Relaxed structures: Pb3HfZrTiO9

Biaxial strain was applied to Pb3HfZrTiO9 in the (0001) plane. Positive strain is tensile. Indices refer to the conventional cell of the ordered crystal (P3m1). The atoms and the rest of the lattice relaxed, so that the only stress is the imposed one.

Pb3HfZrTiO9 (P3m1), relaxed in r2SCAN (VASP) (doubtful):
{"group": "P3m1", "cell": {"a": 5.767, "c": 7.162}, "sites": [["Hf", "1c", "2/3", "1/3", 0.6766], ["O", "3d", 0.1773, 0.3545, 0.1622], ["O", "3d", 0.3219, 0.1609, 0.8192], ["O", "3d", 0.5011, 0.0022, 0.4811], ["Pb", "1a", 0, 0, 0.5554], ["Pb", "1b", "1/3", "2/3", 0.8997], ["Pb", "1c", "2/3", "1/3", 0.2208], ["Ti", "1b", "1/3", "2/3", 0.3534], ["Zr", "1a", 0, 0, 0.0221]]}

Pb3HfZrTiO9 (P3m1), relaxed in revPBE (SIESTA):
{"group": "P3m1", "cell": {"a": 5.844, "c": 7.276}, "sites": [["Hf", "1c", "2/3", "1/3", 0.6772], ["O", "3d", 0.0014, 0.5007, 0.4832], ["O", "3d", 0.1752, 0.3504, 0.1642], ["O", "3d", 0.3244, 0.1622, 0.8218], ["Pb", "1a", 0, 0, 0.5465], ["Pb", "1b", "1/3", "2/3", 0.8951], ["Pb", "1c", "2/3", "1/3", 0.2124], ["Ti", "1b", "1/3", "2/3", 0.3556], ["Zr", "1a", 0, 0, 0.021]]}

Pb3HfZrTiO9 (P3m1), -1% biaxial strain in the (0001) plane, relaxed in r2SCAN (VASP) (doubtful):
{"group": "P3m1", "cell": {"a": 5.71, "c": 7.217}, "sites": [["Hf", "1c", "2/3", "1/3", 0.6758], ["O", "3d", 0.1772, 0.3543, 0.163], ["O", "3d", 0.3219, 0.1609, 0.8196], ["O", "3d", 0.5012, 0.0024, 0.4813], ["Pb", "1a", 0, 0, 0.5544], ["Pb", "1b", "1/3", "2/3", 0.8991], ["Pb", "1c", "2/3", "1/3", 0.2209], ["Ti", "1b", "1/3", "2/3", 0.3523], ["Zr", "1a", 0, 0, 0.0212]]}

Pb3HfZrTiO9 (P3m1), -1% biaxial strain in the (0001) plane, relaxed in PBEsol (VASP):
{"group": "P3m1", "cell": {"a": 5.683, "c": 7.192}, "sites": [["Hf", "1c", "2/3", "1/3", 0.675], ["O", "3d", 0.1773, 0.3547, 0.1637], ["O", "3d", 0.3212, 0.1606, 0.8203], ["O", "3d", 0.5012, 0.0025, 0.4813], ["Pb", "1a", 0, 0, 0.5535], ["Pb", "1b", "1/3", "2/3", 0.898], ["Pb", "1c", "2/3", "1/3", 0.219], ["Ti", "1b", "1/3", "2/3", 0.3523], ["Zr", "1a", 0, 0, 0.0215]]}

Pb3HfZrTiO9 (P3m1), -1% biaxial strain in the (0001) plane, relaxed in revPBE (SIESTA):
{"group": "P3m1", "cell": {"a": 5.785, "c": 7.327}, "sites": [["Hf", "1c", "2/3", "1/3", 0.6767], ["O", "3d", 0.001, 0.5005, 0.4833], ["O", "3d", 0.1753, 0.3505, 0.1651], ["O", "3d", 0.3241, 0.1621, 0.8223], ["Pb", "1a", 0, 0, 0.5452], ["Pb", "1b", "1/3", "2/3", 0.894], ["Pb", "1c", "2/3", "1/3", 0.2128], ["Ti", "1b", "1/3", "2/3", 0.3541], ["Zr", "1a", 0, 0, 0.0205]]}

Pb3HfZrTiO9 (P3m1), +1% biaxial strain in the (0001) plane, relaxed in r2SCAN (VASP) (doubtful):
{"group": "P3m1", "cell": {"a": 5.825, "c": 7.109}, "sites": [["Hf", "1c", "2/3", "1/3", 0.6775], ["O", "3d", 0.1773, 0.3546, 0.1613], ["O", "3d", 0.3219, 0.161, 0.8187], ["O", "3d", 0.501, 0.002, 0.4808], ["Pb", "1a", 0, 0, 0.5563], ["Pb", "1b", "1/3", "2/3", 0.9005], ["Pb", "1c", "2/3", "1/3", 0.2208], ["Ti", "1b", "1/3", "2/3", 0.3546], ["Zr", "1a", 0, 0, 0.0229]]}

Pb3HfZrTiO9 (P3m1), +1% biaxial strain in the (0001) plane, relaxed in PBEsol (VASP):
{"group": "P3m1", "cell": {"a": 5.798, "c": 7.075}, "sites": [["Hf", "1c", "2/3", "1/3", 0.6765], ["O", "3d", 0.1775, 0.355, 0.1622], ["O", "3d", 0.3213, 0.1606, 0.8196], ["O", "3d", 0.501, 0.0021, 0.4811], ["Pb", "1a", 0, 0, 0.5551], ["Pb", "1b", "1/3", "2/3", 0.8991], ["Pb", "1c", "2/3", "1/3", 0.2184], ["Ti", "1b", "1/3", "2/3", 0.3546], ["Zr", "1a", 0, 0, 0.0232]]}

Pb3HfZrTiO9 (P3m1), +1% biaxial strain in the (0001) plane, relaxed in revPBE (SIESTA):
{"group": "P3m1", "cell": {"a": 5.902, "c": 7.23}, "sites": [["Hf", "1c", "2/3", "1/3", 0.6783], ["O", "3d", 0.002, 0.501, 0.4829], ["O", "3d", 0.175, 0.3501, 0.1633], ["O", "3d", 0.3246, 0.1623, 0.8212], ["Pb", "1a", 0, 0, 0.5474], ["Pb", "1b", "1/3", "2/3", 0.8963], ["Pb", "1c", "2/3", "1/3", 0.2125], ["Ti", "1b", "1/3", "2/3", 0.3571], ["Zr", "1a", 0, 0, 0.0217]]}

Pb3HfZrTiO9 (P3m1), +2% biaxial strain in the (0001) plane, relaxed in r2SCAN (VASP) (doubtful):
{"group": "P3m1", "cell": {"a": 5.883, "c": 7.06}, "sites": [["Hf", "1c", "2/3", "1/3", 0.6785], ["O", "3d", 0.1773, 0.3546, 0.1605], ["O", "3d", 0.322, 0.161, 0.8183], ["O", "3d", 0.5008, 0.0017, 0.4806], ["Pb", "1a", 0, 0, 0.5571], ["Pb", "1b", "1/3", "2/3", 0.9012], ["Pb", "1c", "2/3", "1/3", 0.2208], ["Ti", "1b", "1/3", "2/3", 0.3559], ["Zr", "1a", 0, 0, 0.0238]]}

Pb3HfZrTiO9 (P3m1), +2% biaxial strain in the (0001) plane, relaxed in PBEsol (VASP):
{"group": "P3m1", "cell": {"a": 5.855, "c": 7.02}, "sites": [["Hf", "1c", "2/3", "1/3", 0.6774], ["O", "3d", 0.1775, 0.355, 0.1614], ["O", "3d", 0.3214, 0.1607, 0.8192], ["O", "3d", 0.5009, 0.0018, 0.4809], ["Pb", "1a", 0, 0, 0.5558], ["Pb", "1b", "1/3", "2/3", 0.8997], ["Pb", "1c", "2/3", "1/3", 0.2182], ["Ti", "1b", "1/3", "2/3", 0.3558], ["Zr", "1a", 0, 0, 0.024]]}

Pb3HfZrTiO9 (P3m1), +2% biaxial strain in the (0001) plane, relaxed in revPBE (SIESTA):
{"group": "P3m1", "cell": {"a": 5.961, "c": 7.188}, "sites": [["Hf", "1c", "2/3", "1/3", 0.6792], ["O", "3d", 0.0026, 0.5013, 0.4825], ["O", "3d", 0.1748, 0.3495, 0.1623], ["O", "3d", 0.3251, 0.1625, 0.8206], ["Pb", "1a", 0, 0, 0.5488], ["Pb", "1b", "1/3", "2/3", 0.8975], ["Pb", "1c", "2/3", "1/3", 0.2124], ["Ti", "1b", "1/3", "2/3", 0.3587], ["Zr", "1a", 0, 0, 0.0226]]}

Pb3HfZrTiO9 (P3m1), +2% biaxial strain in the (0001) plane, other dimensions held, relaxed in r2SCAN (VASP) (doubtful):
{"group": "P3m1", "cell": {"a": 5.883, "c": 7.162}, "sites": [["Hf", "1c", "2/3", "1/3", 0.6788], ["O", "3d", 0.1768, 0.3535, 0.1594], ["O", "3d", 0.3224, 0.1612, 0.8168], ["O", "3d", 0.5006, 0.0012, 0.4793], ["Pb", "1a", 0, 0, 0.5606], ["Pb", "1b", "1/3", "2/3", 0.9056], ["Pb", "1c", "2/3", "1/3", 0.2246], ["Ti", "1b", "1/3", "2/3", 0.3562], ["Zr", "1a", 0, 0, 0.0231]]}

Pb3HfZrTiO9 (P3m1), +2% biaxial strain in the (0001) plane, other dimensions held, relaxed in PBEsol (VASP):
{"group": "P3m1", "cell": {"a": 5.855, "c": 7.132}, "sites": [["Hf", "1c", "2/3", "1/3", 0.6775], ["O", "3d", 0.1769, 0.3539, 0.1603], ["O", "3d", 0.3218, 0.1609, 0.8177], ["O", "3d", 0.5007, 0.0014, 0.4795], ["Pb", "1a", 0, 0, 0.5596], ["Pb", "1b", "1/3", "2/3", 0.9045], ["Pb", "1c", "2/3", "1/3", 0.2225], ["Ti", "1b", "1/3", "2/3", 0.3559], ["Zr", "1a", 0, 0, 0.023]]}

Pb3HfZrTiO9 (P3m1), +2% biaxial strain in the (0001) plane, other dimensions held, relaxed in revPBE (SIESTA):
{"group": "P3m1", "cell": {"a": 5.961, "c": 7.276}, "sites": [["Hf", "1c", "2/3", "1/3", 0.6799], ["O", "3d", 0.0028, 0.5014, 0.4811], ["O", "3d", 0.1744, 0.3488, 0.1609], ["O", "3d", 0.3251, 0.1626, 0.819], ["Pb", "1a", 0, 0, 0.5527], ["Pb", "1b", "1/3", "2/3", 0.9014], ["Pb", "1c", "2/3", "1/3", 0.2162], ["Ti", "1b", "1/3", "2/3", 0.3595], ["Zr", "1a", 0, 0, 0.0229]]}
